Relaxed structures: SnGeSiO6

Films of SnGeSiO6 with (11-20) faces were cut to different thicknesses. Each has the bulk's composition, and bare surfaces. The in-plane lattice was held at the bulk's, and all atoms relaxed.

SnGeSiO6 (P312), relaxed in HSE06 (VASP):
{"group": "P312", "cell": {"a": 4.753, "c": 4.397}, "sites": [["Ge", "1f", "2/3", "1/3", 0.5], ["O", "6l", 0.3196, 0.017, 0.7252], ["Si", "1b", 0, 0, 0.5], ["Sn", "1c", "1/3", "2/3", 0]]}

The (11-20) surface of SnGeSiO6 (P312), 4.8 Å film, relaxed in HSE06 (VASP):
18
Lattice="4.3952 0 0 0 8.2348 0 0 0 17.2103" pbc="T T F"
O 3.366 2.651 6.5
O 3.127 8.13 6.623
O 3.219 5.644 6.658
Ge 2.519 1.375 7.379
Si 2.456 6.855 7.495
Sn 4.146 4.148 7.554
O 1.239 8.173 7.907
O 1.249 2.702 8.135
O 1.198 5.614 8.125
O 3.198 1.496 9.086
O 3.146 6.82 9.075
O 3.157 4.056 9.303
Sn 0.249 0.031 9.657
Si 1.94 2.737 9.716
Ge 1.877 5.493 9.832
O 1.176 1.527 10.553
O 1.268 4.012 10.587
O 1.029 6.768 10.711

The (11-20) surface of SnGeSiO6 (P312), 4.8 Å film, relaxed in PBEsol (GPAW):
18
Lattice="4.3986 0 0 0 8.2988 0 0 0 17.2103" pbc="T T F"
O 3.38 2.674 6.462
O 3.237 5.684 6.622
O 3.15 8.186 6.59
Ge 2.519 1.386 7.371
Si 2.466 6.903 7.479
Sn 4.135 4.176 7.553
O 1.23 8.244 7.884
O 1.241 2.725 8.133
O 1.189 5.667 8.114
O 3.21 1.517 9.097
O 3.157 6.874 9.078
O 3.168 4.094 9.327
Sn 0.264 0.026 9.657
Si 1.932 2.753 9.731
Ge 1.879 5.535 9.839
O 1.162 1.534 10.588
O 1.249 4.037 10.62
O 1.019 6.824 10.748

The (11-20) surface of SnGeSiO6 (P312), 4.8 Å film, relaxed in r2SCAN (VASP):
18
Lattice="4.4028 0 0 0 8.2619 0 0 0 17.2103" pbc="T T F"
O 3.372 2.657 6.485
O 3.223 5.662 6.646
O 3.143 8.152 6.617
Ge 2.516 1.378 7.372
Si 2.462 6.875 7.487
Sn 4.16 4.161 7.55
O 1.24 8.203 7.9
O 1.248 2.712 8.14
O 1.197 5.641 8.123
O 3.206 1.511 9.087
O 3.155 6.843 9.07
O 3.163 4.072 9.311
Sn 0.243 0.03 9.66
Si 1.94 2.744 9.723
Ge 1.887 5.509 9.839
O 1.18 1.531 10.564
O 1.26 4.021 10.593
O 1.031 6.788 10.726

The (11-20) surface of SnGeSiO6 (P312), 7.2 Å film, relaxed in HSE06 (VASP) (doubtful: the cells may differ in a second way, such as a distortion that only some of them made, so their differences needn't come from the stated change):
27
Lattice="4.3952 0 0 0 8.2348 0 0 0 19.6027" pbc="T T F"
O 3.231 2.454 6.474
O 3.573 5.485 6.551
O 2.802 7.985 6.568
Ge 2.29 1.263 7.427
Si 2.707 6.594 7.373
Sn 4.18 3.886 7.49
O 0.963 0.267 8.079
O 1.448 5.704 8.057
O 1.302 2.845 8.205
O 3.307 6.873 8.947
O 3.168 1.651 9.011
O 3.228 4.166 9.244
Sn 0 0.204 9.801
Si 2.198 2.864 9.801
Ge 2.198 5.639 9.801
O 1.167 4.166 10.359
O 1.227 1.651 10.591
O 1.089 6.873 10.656
O 3.094 2.845 11.397
O 3.433 0.267 11.523
O 2.947 5.704 11.546
Sn 0.215 3.886 12.113
Ge 2.105 1.263 12.176
Si 1.689 6.594 12.229
O 1.593 7.985 13.035
O 1.165 2.454 13.129
O 0.822 5.485 13.052

The (11-20) surface of SnGeSiO6 (P312), 7.2 Å film, relaxed in PBEsol (GPAW) (doubtful: this method may have relaxed the cell to another structure than the given one):
27
Lattice="4.3986 0 0 0 8.2988 0 0 0 19.6027" pbc="T T F"
O 3.37 2.616 6.476
O 2.899 8.177 6.484
O 3.308 5.668 6.573
Ge 2.375 1.375 7.381
Si 2.428 6.853 7.414
Sn 4.231 4.139 7.471
O 1.271 5.666 8.104
O 1.18 8.279 8.09
O 1.279 2.744 8.198
O 3.254 6.85 8.936
O 3.228 1.562 9.026
O 3.235 4.114 9.237
Sn 0 0.053 9.801
Si 2.199 2.777 9.801
Ge 2.199 5.566 9.801
O 1.164 4.114 10.366
O 1.17 1.562 10.576
O 1.144 6.85 10.666
O 3.12 2.744 11.404
O 3.128 5.666 11.499
O 3.218 8.279 11.513
Sn 0.168 4.139 12.132
Ge 2.024 1.375 12.222
Si 1.971 6.853 12.189
O 1.091 5.668 13.03
O 1.029 2.616 13.127
O 1.499 8.177 13.119

The (11-20) surface of SnGeSiO6 (P312), 7.2 Å film, relaxed in r2SCAN (VASP) (doubtful: the cells may differ in a second way, such as a distortion that only some of them made, so their differences needn't come from the stated change):
27
Lattice="4.4028 0 0 0 8.2619 0 0 0 19.6027" pbc="T T F"
O 3.265 2.48 6.473
O 3.551 5.519 6.527
O 2.816 8.022 6.547
Ge 2.303 1.28 7.419
Si 2.687 6.628 7.358
Sn 4.22 3.938 7.484
O 1.427 5.708 8.044
O 0.99 0.232 8.08
O 1.305 2.834 8.208
O 3.303 6.884 8.935
O 3.183 1.652 9.015
O 3.235 4.175 9.244
Sn 0 0.193 9.801
Si 2.201 2.861 9.801
Ge 2.201 5.645 9.801
O 1.167 4.175 10.359
O 1.219 1.652 10.588
O 1.1 6.884 10.668
O 3.098 2.834 11.394
O 3.413 0.232 11.523
O 2.976 5.708 11.559
Sn 0.183 3.938 12.118
Ge 2.1 1.28 12.183
Si 1.715 6.628 12.244
O 1.138 2.48 13.13
O 0.852 5.519 13.076
O 1.587 8.022 13.056

The (11-20) surface of SnGeSiO6 (P312), 9.6 Å film, relaxed in HSE06 (VASP):
36
Lattice="4.3952 0 0 0 8.2348 0 0 0 21.9951" pbc="T T F"
O 3.342 2.592 6.535
O 2.904 8.107 6.53
O 3.3 5.609 6.621
Ge 2.399 1.345 7.412
Si 2.45 6.793 7.442
Sn 4.232 4.098 7.502
O 1.273 5.627 8.118
O 1.195 8.215 8.09
O 1.267 2.707 8.228
O 3.211 1.511 9.046
O 3.24 6.808 8.956
O 3.172 4.082 9.217
Sn 0.071 0.035 9.794
Si 2.164 2.759 9.799
Ge 2.149 5.515 9.807
O 1.163 4.082 10.467
O 1.219 1.536 10.61
O 1.222 6.813 10.7
O 3.173 2.696 11.295
O 3.176 5.653 11.385
O 3.232 8.199 11.528
Ge 2.246 1.397 12.188
Sn 4.325 4.152 12.201
Si 2.231 6.876 12.196
O 1.223 8.199 12.778
O 1.184 5.628 12.949
O 1.156 2.69 13.04
O 3.128 6.824 13.767
O 3.122 1.509 13.878
O 3.2 4.097 13.905
Sn 0.163 8.215 14.493
Si 1.945 2.676 14.553
Ge 1.996 5.462 14.583
O 1.095 1.492 15.374
O 1.491 3.99 15.465
O 1.053 6.709 15.46

The (11-20) surface of SnGeSiO6 (P312), 9.6 Å film, relaxed in PBEsol (GPAW):
36
Lattice="4.3986 0 0 0 8.2988 0 0 0 21.9951" pbc="T T F"
O 3.372 2.634 6.47
O 2.935 8.182 6.479
O 3.284 5.671 6.575
Ge 2.413 1.374 7.375
Si 2.434 6.871 7.422
Sn 4.221 4.152 7.474
O 1.248 5.668 8.108
O 1.199 8.256 8.052
O 1.264 2.717 8.206
O 3.25 6.852 8.946
O 3.237 1.522 9.028
O 3.189 4.108 9.21
Sn 0.074 0.023 9.783
Si 2.166 2.771 9.788
Ge 2.144 5.547 9.8
O 1.151 4.098 10.464
O 1.213 1.536 10.605
O 1.205 6.855 10.708
O 3.194 2.706 11.287
O 3.186 5.685 11.39
O 3.247 8.248 11.531
Ge 2.254 1.398 12.195
Sn 4.325 4.173 12.213
Si 2.232 6.92 12.207
O 1.21 8.257 12.785
O 1.149 2.703 13.049
O 1.162 5.671 12.967
O 3.134 6.867 13.789
O 3.151 1.518 13.887
O 3.2 4.107 13.943
Sn 0.178 0.003 14.521
Si 1.964 2.722 14.573
Ge 1.985 5.523 14.62
O 1.115 1.522 15.42
O 1.464 4.033 15.516
O 1.027 6.783 15.525

The (11-20) surface of SnGeSiO6 (P312), 9.6 Å film, relaxed in r2SCAN (VASP):
36
Lattice="4.4028 0 0 0 8.2619 0 0 0 21.9951" pbc="T T F"
O 3.354 2.609 6.506
O 2.925 8.137 6.514
O 3.287 5.636 6.604
Ge 2.404 1.357 7.389
Si 2.445 6.827 7.432
Sn 4.242 4.123 7.487
O 1.261 5.648 8.114
O 1.197 8.231 8.069
O 1.267 2.709 8.222
O 3.242 6.827 8.947
O 3.221 1.516 9.035
O 3.178 4.092 9.211
Sn 0.068 0.03 9.789
Si 2.171 2.763 9.794
Ge 2.151 5.527 9.805
O 1.163 4.087 10.464
O 1.222 1.537 10.606
O 1.219 6.83 10.703
O 3.184 2.699 11.292
O 3.181 5.668 11.389
O 3.24 8.218 11.531
Ge 2.252 1.396 12.19
Sn 4.335 4.161 12.206
Si 2.232 6.894 12.201
O 1.225 8.223 12.784
O 1.161 2.696 13.048
O 1.182 5.647 12.96
O 3.136 6.84 13.773
O 3.141 1.517 13.881
O 3.206 4.1 13.926
Sn 0.161 8.254 14.508
Si 1.957 2.696 14.563
Ge 1.999 5.488 14.606
O 1.116 1.506 15.391
O 1.478 4.006 15.481
O 1.049 6.74 15.489
